Computed properties of EuInAlGe2 (P3m1)

This crystal was modelled from SrInAlGe2 (P3m1) by replacing Sr by Ba, then replacing Ba by Eu.

How was it computed?
Our DFT code relaxed the cell in PBEsol, with our DFT code's soft PAW datasets, plane waves to 420 eV, Gaussian smearing of 0.1 eV. That geometry also served for rVV10+U+SOC (VASP; U = 6 eV on Eu f). A copy was also relaxed with the hybrid HSE06 (our DFT code).

Computing times, on virtual CPUs of a shared Intel Xeon server
Method | k-points | One run
PBEsol (our DFT code) | 9×9×5 | 2.4 min on 1 CPU
rVV10+U+SOC (VASP) | 9×9×5 | not given
r2SCAN (our DFT code) | 9×9×5 | 84 s on 2 CPUs
HSE06 (our DFT code) | 7×7×4 | 2.1 min on 6 CPUs
One run is the wall time to compute the 5-atom cell from scratch, at fixed geometry with those k-points, plus any analysis of its bands, orbitals and charges, which differs between methods.

PBEsol: Without U the 4f levels lie too near the Fermi level. HSE06: An open 4f shell can settle in one of several states, which need not be the lowest. rVV10+U+SOC: An open 4f shell can settle in one of several states; the spins' axis needn't be the easy one; the orbital moments and any gap depend on which of an open shell's states the run finds, which needn't be the lowest. HSE06 tends to make a metal's bands too wide and its moments too large, so a GGA is often nearer to measurement. Bulk EuInAlGe2 was computed with parallel spins. At its relaxed geometry under PBEsol, the lower of two antiparallel starts ends within 15 meV per magnetic atom, so the true order is left open.

Where are the atoms?
The crystal is trigonal (P3m1). Its primitive cell in POSCAR format:
EuInAlGe2
1.0
4.3506 0 0
-2.1753 3.7678 0
0 0 7.0283
Al Ge Eu In
1 2 1 1
Direct
0.6667 0.3333 0.6454
0.3333 0.6667 0.7547
0.6667 0.3333 0.248
0 0 0.9992
0.3333 0.6667 0.3646

What does the calculation predict?
Method | Formation energy (eV/atom) | Spin moment per atom (μB) | Volume per atom (Å³) | Bulk modulus (GPa)
PBEsol | −0.390 | 1.38 | 23.04 | n/a
HSE06 | −0.385 | 1.40 | 24.55 | 53
rVV10+U+SOC | n/a | 1.39 | n/a | n/a

It has no band gap in PBEsol, and the states at the Fermi level are mainly Eu f. It has none in HSE06 either.

What is known of its stability?
At 0 K, PBEsol finds no imaginary vibration at the zone centre.